Relaxed structures: BeZn2S3

The amount of In in BeZn2S3 was varied, by putting it in place of one Zn atom (site 2 of 2) in cells of 54, 24 and 12 atoms. In each cell the atoms and the lattice relaxed.

In substituting for Zn (site 2 of 2) in BeZn2S3 (P3m1), 5.56% In, relaxed in r2SCAN (VASP):
{"group": "R3m", "cell": {"a": 11.105, "c": 27.532}, "sites": [["Be", "9b", 0.1106, 0.5553, 0.889], ["Be", "9b", 0.1108, 0.5554, 0.2214], ["Be", "9b", 0.1109, 0.5555, 0.5524], ["In", "3a", 0, 0, 0.9937], ["S", "3a", 0, 0, 0.2457], ["S", "3a", 0, 0, 0.5779], ["S", "3a", 0, 0, 0.8997], ["S", "9b", 0.1104, 0.5552, 0.8128], ["S", "9b", 0.1107, 0.5553, 0.1449], ["S", "9b", 0.1109, 0.2218, 0.8105], ["S", "9b", 0.2141, 0.4283, 0.6996], ["S", "9b", 0.222, 0.4441, 0.029], ["S", "9b", 0.2221, 0.111, 0.6947], ["S", "18c", 0.0011, 0.3344, 0.5784], ["Zn", "3a", 0, 0, 0.3307], ["Zn", "3a", 0, 0, 0.6629], ["Zn", "9b", 0.222, 0.444, 0.4458], ["Zn", "9b", 0.2221, 0.4442, 0.1137], ["Zn", "9b", 0.2222, 0.1111, 0.1161], ["Zn", "18c", 0.0008, 0.3352, 0.9966]]}

In substituting for Zn (site 2 of 2) in BeZn2S3 (P3m1), 5.56% In, relaxed in PBEsol (GPAW):
{"group": "R3m", "cell": {"a": 11.049, "c": 27.382}, "sites": [["Be", "9b", 0.2216, 0.4433, 0.7804], ["Be", "9b", 0.222, 0.4439, 0.4441], ["Be", "9b", 0.2221, 0.4443, 0.1118], ["In", "3a", 0, 0, 0.0063], ["S", "3a", 0, 0, 0.1], ["S", "3a", 0, 0, 0.4221], ["S", "3a", 0, 0, 0.7545], ["S", "9b", 0.0952, 0.5476, 0.6338], ["S", "9b", 0.1108, 0.5554, 0.3045], ["S", "9b", 0.1111, 0.2221, 0.3053], ["S", "9b", 0.2214, 0.1107, 0.1894], ["S", "9b", 0.2218, 0.4435, 0.5206], ["S", "9b", 0.222, 0.4441, 0.1885], ["S", "18c", 0.0001, 0.3325, 0.0885], ["Zn", "3a", 0, 0, 0.3371], ["Zn", "3a", 0, 0, 0.6695], ["Zn", "9b", 0.1107, 0.5554, 0.8875], ["Zn", "9b", 0.111, 0.5555, 0.2198], ["Zn", "9b", 0.111, 0.5555, 0.5505], ["Zn", "18c", 0.0016, 0.3341, 0.3369]]}

In substituting for Zn (site 2 of 2) in BeZn2S3 (P3m1), 12.5% In, spin-polarized, relaxed in r2SCAN (VASP):
{"group": "P3m1", "cell": {"a": 7.427, "c": 9.308}, "sites": [["Be", "1c", "2/3", "1/3", 0.662], ["Be", "3d", 0.1682, 0.3365, 0.6772], ["In", "1a", 0, 0, 0.3521], ["S", "1a", 0, 0, 0.6382], ["S", "1b", "1/3", "2/3", 0.2529], ["S", "1c", "2/3", "1/3", 0.8848], ["S", "3d", 0.0006, 0.5003, 0.5963], ["S", "3d", 0.1701, 0.3402, 0.9028], ["S", "3d", 0.3548, 0.1774, 0.2324], ["Zn", "1b", "1/3", "2/3", 0.0038], ["Zn", "3d", 0.3382, 0.1691, 0.9832], ["Zn", "3d", 0.5003, 0.0006, 0.3435]]}

In substituting for Zn (site 2 of 2) in BeZn2S3 (P3m1), 12.5% In, spin-polarized, relaxed in PBEsol (GPAW):
{"group": "P3m1", "cell": {"a": 7.389, "c": 9.244}, "sites": [["Be", "1c", "2/3", "1/3", 0.6612], ["Be", "3d", 0.1687, 0.3374, 0.6758], ["In", "1a", 0, 0, 0.352], ["S", "1a", 0, 0, 0.6364], ["S", "1b", "1/3", "2/3", 0.253], ["S", "1c", "2/3", "1/3", 0.8851], ["S", "3d", 0.0009, 0.5004, 0.5969], ["S", "3d", 0.1699, 0.3398, 0.9025], ["S", "3d", 0.3559, 0.1779, 0.2333], ["Zn", "1b", "1/3", "2/3", 0.0036], ["Zn", "3d", 0.0001, 0.5, 0.3442], ["Zn", "3d", 0.3381, 0.169, 0.9835]]}

In substituting for Zn (site 2 of 2) in BeZn2S3 (P3m1), 25% In, spin-polarized, relaxed in r2SCAN (VASP):
12
Lattice="1.8506 -3.2054 0 -3.7013 0 0 0 0 -19.2597" pbc="T T T"
Zn 0 0 -18.829
S 0 -2.137 -17.989
Be 0 -2.137 -15.89
S -1.851 -1.068 -15.268
Zn -1.851 -1.068 -12.934
S 0 0 -12.088
Zn 0 0 -9.767
S 0 -2.137 -8.925
Be 0 -2.137 -6.824
S -1.851 -1.068 -6.219
In -1.851 -1.068 -3.372
S 0 0 -1.898

In substituting for Zn (site 2 of 2) in BeZn2S3 (P3m1), 25% In, spin-polarized, relaxed in PBEsol (GPAW):
12
Lattice="1.8391 -3.1853 0 -3.6781 0 0 0 0 -19.1318" pbc="T T T"
Zn 0 0 -18.719
S 0 -2.124 -17.876
Be 0 -2.124 -15.782
S -1.839 -1.062 -15.172
Zn -1.839 -1.062 -12.852
S 0 0 -12.002
Zn 0 0 -9.694
S 0 -2.124 -8.85
Be 0 -2.124 -6.757
S -1.839 -1.062 -6.16
In -1.839 -1.062 -3.373
S 0 0 -1.904

In substituting for Zn (site 2 of 2) in BeZn2S3 (P3m1), 25% In, spin-polarized, relaxed in LDA (VASP) (doubtful):
12
Lattice="1.8216 -3.1552 0 -3.6433 0 0 0 0 -18.973" pbc="T T T"
Zn 0 0 -18.559
S 0 -2.103 -17.719
Be 0 -2.103 -15.647
S -1.822 -1.052 -15.045
Zn -1.822 -1.052 -12.748
S 0 0 -11.903
Zn 0 0 -9.618
S 0 -2.103 -8.779
Be 0 -2.103 -6.706
S -1.822 -1.052 -6.114
In -1.822 -1.052 -3.349
S 0 0 -1.88
